Relaxed structures: Cs2RuO2Cl4

Films of Cs2RuO2Cl4 with (100) faces were cut to different thicknesses. Each has the bulk's composition, and bare surfaces. Indices refer to the conventional cell of the ordered crystal (I4/mmm). The in-plane lattice was held at the bulk's, and all atoms relaxed.

The (100) surface of Cs2RuO2Cl4 (I4/mmm), 3.6 Å film, relaxed in HSE06:
9
Lattice="7.4623 0 0 0 9.9414 0 0 0 16.3863" pbc="T T F"
Cl 2.029 4.971 6.494
Cl 5.434 4.971 6.494
Cs 0 2.833 8.193
O 3.731 3.277 8.193
Ru 3.731 4.971 8.193
O 3.731 6.664 8.193
Cs 0 7.108 8.193
Cl 2.029 4.971 9.892
Cl 5.434 4.971 9.892

The (100) surface of Cs2RuO2Cl4 (I4/mmm), 3.6 Å film, relaxed in PBEsol:
9
Lattice="7.2442 0 0 0 9.719 0 0 0 16.3863" pbc="T T F"
Cl 1.932 4.86 6.493
Cl 5.312 4.86 6.493
Cs 0 2.749 8.193
O 3.622 3.144 8.193
Ru 3.622 4.86 8.193
O 3.622 6.575 8.193
Cs 0 6.97 8.193
Cl 1.932 4.86 9.894
Cl 5.312 4.86 9.894

The (100) surface of Cs2RuO2Cl4 (I4/mmm), 3.6 Å film, relaxed in r2SCAN:
9
Lattice="7.2896 0 0 0 9.9176 0 0 0 16.3863" pbc="T T F"
Cl 1.945 4.959 6.476
Cl 5.344 4.959 6.476
Cs 0 2.784 8.193
O 3.645 3.247 8.193
Ru 3.645 4.959 8.193
O 3.645 6.671 8.193
Cs 0 7.133 8.193
Cl 1.945 4.959 9.91
Cl 5.344 4.959 9.91

The (100) surface of Cs2RuO2Cl4 (I4/mmm), 7.2 Å film, relaxed in HSE06:
18
Lattice="7.4623 0 0 0 9.9414 0 0 0 20.0085" pbc="T T F"
Cl 2.089 4.971 6.688
Cl 5.373 4.971 6.688
Ru 3.731 4.971 8.343
Cs 0 2.656 8.383
Cs 0 7.285 8.383
O 3.731 3.301 8.6
O 3.731 6.641 8.6
Cl 1.748 0 9.892
Cl 5.714 0 9.892
Cl 1.983 4.971 10.116
Cl 5.479 4.971 10.116
O 0 1.67 11.409
O 0 8.271 11.409
Cs 3.731 2.314 11.625
Cs 3.731 7.627 11.625
Ru 0 0 11.665
Cl 1.642 0 13.32
Cl 5.82 0 13.32

The (100) surface of Cs2RuO2Cl4 (I4/mmm), 7.2 Å film, relaxed in PBEsol:
18
Lattice="7.2442 0 0 0 9.719 0 0 0 20.0085" pbc="T T F"
Cl 1.99 4.86 6.713
Cl 5.254 4.86 6.713
Cs 0 2.591 8.397
Ru 3.622 4.86 8.373
Cs 0 7.128 8.397
O 3.622 3.165 8.627
O 3.622 6.554 8.627
Cl 1.734 0 9.873
Cl 5.51 0 9.873
Cl 1.888 4.86 10.135
Cl 5.356 4.86 10.135
O 0 1.694 11.381
O 0 8.025 11.381
Ru 0 0 11.636
Cs 3.622 2.269 11.612
Cs 3.622 7.45 11.612
Cl 1.632 0 13.296
Cl 5.612 0 13.296

The (100) surface of Cs2RuO2Cl4 (I4/mmm), 7.2 Å film, relaxed in r2SCAN:
18
Lattice="7.2896 0 0 0 9.9176 0 0 0 20.0085" pbc="T T F"
Cl 2.002 4.959 6.671
Cl 5.288 4.959 6.671
Ru 3.645 4.959 8.338
Cs 0 2.622 8.371
Cs 0 7.296 8.371
O 3.645 3.271 8.602
O 3.645 6.647 8.602
Cl 1.757 0 9.884
Cl 5.532 0 9.884
Cl 1.888 4.959 10.124
Cl 5.402 4.959 10.124
O 0 1.688 11.406
O 0 8.23 11.406
Cs 3.645 2.337 11.637
Cs 3.645 7.581 11.637
Ru 0 0 11.671
Cl 1.643 0 13.337
Cl 5.646 0 13.337

The (100) surface of Cs2RuO2Cl4 (I4/mmm), 10.9 Å film, relaxed in HSE06:
27
Lattice="7.4623 0 0 0 9.9414 0 0 0 23.6307" pbc="T T F"
Cl 2.067 4.971 6.536
Cl 5.395 4.971 6.536
Ru 3.731 4.971 8.18
Cs 0 2.667 8.329
Cs 0 7.275 8.329
O 3.731 3.298 8.428
O 3.731 6.643 8.428
Cl 1.981 4.971 9.928
Cl 5.482 4.971 9.928
Cl 1.685 0 10.102
Cl 5.777 0 10.102
Ru 0 0 11.815
O 0 1.693 11.815
Cs 3.731 2.524 11.815
Cs 3.731 7.418 11.815
O 0 8.248 11.815
Cl 1.685 0 13.529
Cl 5.777 0 13.529
Cl 1.981 4.971 13.702
Cl 5.482 4.971 13.702
O 3.731 3.298 15.202
O 3.731 6.643 15.202
Cs 0 2.667 15.301
Cs 0 7.275 15.301
Ru 3.731 4.971 15.451
Cl 2.067 4.971 17.095
Cl 5.395 4.971 17.095

The (100) surface of Cs2RuO2Cl4 (I4/mmm), 10.9 Å film, relaxed in PBEsol:
27
Lattice="7.2442 0 0 0 9.719 0 0 0 23.6307" pbc="T T F"
Cl 1.966 4.86 6.634
Cl 5.278 4.86 6.634
Ru 3.622 4.86 8.28
Cs 0 2.594 8.398
Cs 0 7.125 8.398
O 3.622 3.163 8.529
O 3.622 6.556 8.529
Cl 1.885 4.86 10.02
Cl 5.359 4.86 10.02
Cl 1.678 0 10.105
Cl 5.566 0 10.105
Ru 0 0 11.815
O 0 1.716 11.815
Cs 3.622 2.451 11.815
Cs 3.622 7.268 11.815
O 0 8.003 11.815
Cl 1.678 0 13.525
Cl 5.566 0 13.525
Cl 1.885 4.86 13.611
Cl 5.359 4.86 13.611
O 3.622 3.163 15.102
O 3.622 6.556 15.102
Cs 0 2.594 15.233
Cs 0 7.125 15.233
Ru 3.622 4.86 15.35
Cl 1.966 4.86 16.997
Cl 5.278 4.86 16.997

The (100) surface of Cs2RuO2Cl4 (I4/mmm), 10.9 Å film, relaxed in r2SCAN:
27
Lattice="7.2896 0 0 0 9.9176 0 0 0 23.6307" pbc="T T F"
Cl 1.98 4.959 6.569
Cl 5.31 4.959 6.569
Ru 3.645 4.959 8.226
Cs 0 2.632 8.354
Cs 0 7.286 8.354
O 3.645 3.268 8.482
O 3.645 6.649 8.482
Cl 1.889 4.959 9.988
Cl 5.4 4.959 9.988
Cl 1.696 0 10.095
Cl 5.594 0 10.095
Ru 0 0 11.815
O 0 1.712 11.815
Cs 3.645 2.517 11.815
Cs 3.645 7.401 11.815
O 0 8.206 11.815
Cl 1.696 0 13.536
Cl 5.594 0 13.536
Cl 1.889 4.959 13.642
Cl 5.4 4.959 13.642
O 3.645 3.268 15.149
O 3.645 6.649 15.149
Cs 0 2.632 15.276
Cs 0 7.286 15.276
Ru 3.645 4.959 15.405
Cl 1.98 4.959 17.062
Cl 5.31 4.959 17.062
